Relaxed structures: Hf4GaC3

In Hf4GaC3, one C atom in 18 (site 2 of 2) was replaced by B, N or Si. All runs used one cell of 48 atoms, in which the atoms and the lattice relaxed.

B substituting for C (site 2 of 2) in Hf4GaC3 (P63/mmc), 1 in 18, relaxed in r2SCAN:
{"group": "P31m", "cell": {"a": 5.715, "c": 24.557}, "sites": [["B", "1a", 0, 0, 0.6113], ["C", "1a", 0, 0, 0.8893], ["C", "2b", "1/3", "2/3", 0.6109], ["C", "2b", "1/3", "2/3", 0.8894], ["C", "3c", 0, 0.3332, 0.3876], ["C", "3c", 0, 0.3333, 0.1118], ["C", "3c", 0, 0.6663, 0.4988], ["C", "3c", 0, 0.6667, 0.0006], ["Ga", "1a", 0, 0, 0.2496], ["Ga", "2b", "1/3", "2/3", 0.2497], ["Ga", "3c", 0, 0.3348, 0.751], ["Hf", "1a", 0, 0, 0.0532], ["Hf", "1a", 0, 0, 0.4464], ["Hf", "2b", "1/3", "2/3", 0.0532], ["Hf", "2b", "1/3", "2/3", 0.4462], ["Hf", "3c", 0, 0.3335, 0.948], ["Hf", "3c", 0, 0.3363, 0.552], ["Hf", "3c", 0, 0.6602, 0.659], ["Hf", "3c", 0, 0.6667, 0.1589], ["Hf", "3c", 0, 0.6667, 0.3404], ["Hf", "3c", 0, 0.6668, 0.8423]]}

B substituting for C (site 2 of 2) in Hf4GaC3 (P63/mmc), 1 in 18, relaxed in PBEsol:
{"group": "P31m", "cell": {"a": 5.675, "c": 24.422}, "sites": [["B", "1a", 0, 0, 0.611], ["C", "1a", 0, 0, 0.8897], ["C", "2b", "1/3", "2/3", 0.6106], ["C", "2b", "1/3", "2/3", 0.8897], ["C", "3c", 0, 0.3332, 0.388], ["C", "3c", 0, 0.3333, 0.1114], ["C", "3c", 0, 0.6664, 0.4989], ["C", "3c", 0, 0.6667, 0.0006], ["Ga", "1a", 0, 0, 0.2497], ["Ga", "2b", "1/3", "2/3", 0.2497], ["Ga", "3c", 0, 0.3337, 0.751], ["Hf", "1a", 0, 0, 0.0531], ["Hf", "1a", 0, 0, 0.4465], ["Hf", "2b", "1/3", "2/3", 0.0532], ["Hf", "2b", "1/3", "2/3", 0.4462], ["Hf", "3c", 0, 0.3335, 0.948], ["Hf", "3c", 0, 0.3369, 0.5518], ["Hf", "3c", 0, 0.6596, 0.6588], ["Hf", "3c", 0, 0.6667, 0.1586], ["Hf", "3c", 0, 0.6667, 0.3408], ["Hf", "3c", 0, 0.6668, 0.8425]]}

N substituting for C (site 2 of 2) in Hf4GaC3 (P63/mmc), 1 in 18, relaxed in r2SCAN:
{"group": "P31m", "cell": {"a": 5.702, "c": 24.411}, "sites": [["C", "1a", 0, 0, 0.8878], ["C", "2b", "1/3", "2/3", 0.6117], ["C", "2b", "1/3", "2/3", 0.8877], ["C", "3c", 0, 0.3333, 0.1116], ["C", "3c", 0, 0.3335, 0.3888], ["C", "3c", 0, 0.6667, 0.9997], ["C", "3c", 0, 0.6669, 0.5007], ["Ga", "1a", 0, 0, 0.2502], ["Ga", "2b", "1/3", "2/3", 0.2502], ["Ga", "3c", 0, 0.3343, 0.7494], ["Hf", "1a", 0, 0, 0.0527], ["Hf", "1a", 0, 0, 0.4476], ["Hf", "2b", "1/3", "2/3", 0.0527], ["Hf", "2b", "1/3", "2/3", 0.4475], ["Hf", "3c", 0, 0.3332, 0.9468], ["Hf", "3c", 0, 0.3351, 0.5532], ["Hf", "3c", 0, 0.6666, 0.1591], ["Hf", "3c", 0, 0.6667, 0.3411], ["Hf", "3c", 0, 0.6668, 0.8404], ["Hf", "3c", 0, 0.6677, 0.6593], ["N", "1a", 0, 0, 0.6121]]}

N substituting for C (site 2 of 2) in Hf4GaC3 (P63/mmc), 1 in 18, relaxed in PBEsol:
{"group": "P31m", "cell": {"a": 5.662, "c": 24.285}, "sites": [["C", "1a", 0, 0, 0.8881], ["C", "2b", "1/3", "2/3", 0.6114], ["C", "2b", "1/3", "2/3", 0.888], ["C", "3c", 0, 0.3333, 0.1112], ["C", "3c", 0, 0.3334, 0.3891], ["C", "3c", 0, 0.6667, 0.9997], ["C", "3c", 0, 0.6668, 0.5007], ["Ga", "1a", 0, 0, 0.2502], ["Ga", "2b", "1/3", "2/3", 0.2502], ["Ga", "3c", 0, 0.3347, 0.7494], ["Hf", "1a", 0, 0, 0.0526], ["Hf", "1a", 0, 0, 0.4477], ["Hf", "2b", "1/3", "2/3", 0.0526], ["Hf", "2b", "1/3", "2/3", 0.4477], ["Hf", "3c", 0, 0.3333, 0.9468], ["Hf", "3c", 0, 0.3344, 0.5532], ["Hf", "3c", 0, 0.6667, 0.1588], ["Hf", "3c", 0, 0.6667, 0.3415], ["Hf", "3c", 0, 0.6668, 0.8406], ["Hf", "3c", 0, 0.6679, 0.659], ["N", "1a", 0, 0, 0.6117]]}

Si substituting for C (site 2 of 2) in Hf4GaC3 (P63/mmc), 1 in 18, relaxed in r2SCAN:
{"group": "P31m", "cell": {"a": 5.75, "c": 24.558}, "sites": [["C", "1a", 0, 0, 0.8899], ["C", "2b", "1/3", "2/3", 0.6108], ["C", "2b", "1/3", "2/3", 0.8899], ["C", "3c", 0, 0.3333, 0.1119], ["C", "3c", 0, 0.3334, 0.3863], ["C", "3c", 0, 0.6666, 0.0009], ["C", "3c", 0, 0.6673, 0.4972], ["Ga", "1a", 0, 0, 0.249], ["Ga", "2b", "1/3", "2/3", 0.2491], ["Ga", "3c", 0, 0.3166, 0.7529], ["Hf", "1a", 0, 0, 0.0534], ["Hf", "1a", 0, 0, 0.4452], ["Hf", "2b", "1/3", "2/3", 0.0534], ["Hf", "2b", "1/3", "2/3", 0.4444], ["Hf", "3c", 0, 0.3335, 0.9485], ["Hf", "3c", 0, 0.3472, 0.5496], ["Hf", "3c", 0, 0.6309, 0.6629], ["Hf", "3c", 0, 0.6663, 0.8432], ["Hf", "3c", 0, 0.6667, 0.1587], ["Hf", "3c", 0, 0.6672, 0.3394], ["Si", "1a", 0, 0, 0.6137]]}

Si substituting for C (site 2 of 2) in Hf4GaC3 (P63/mmc), 1 in 18, relaxed in PBEsol:
{"group": "P31m", "cell": {"a": 5.709, "c": 24.434}, "sites": [["C", "1a", 0, 0, 0.8903], ["C", "2b", "1/3", "2/3", 0.6101], ["C", "2b", "1/3", "2/3", 0.8904], ["C", "3c", 0, 0.3333, 0.1115], ["C", "3c", 0, 0.3335, 0.3867], ["C", "3c", 0, 0.6666, 0.001], ["C", "3c", 0, 0.6678, 0.4972], ["Ga", "1a", 0, 0, 0.249], ["Ga", "2b", "1/3", "2/3", 0.249], ["Ga", "3c", 0, 0.3172, 0.753], ["Hf", "1a", 0, 0, 0.0533], ["Hf", "1a", 0, 0, 0.4451], ["Hf", "2b", "1/3", "2/3", 0.0533], ["Hf", "2b", "1/3", "2/3", 0.4443], ["Hf", "3c", 0, 0.3335, 0.9486], ["Hf", "3c", 0, 0.3476, 0.5493], ["Hf", "3c", 0, 0.6293, 0.6626], ["Hf", "3c", 0, 0.6662, 0.8436], ["Hf", "3c", 0, 0.6667, 0.1584], ["Hf", "3c", 0, 0.6672, 0.3397], ["Si", "1a", 0, 0, 0.6137]]}
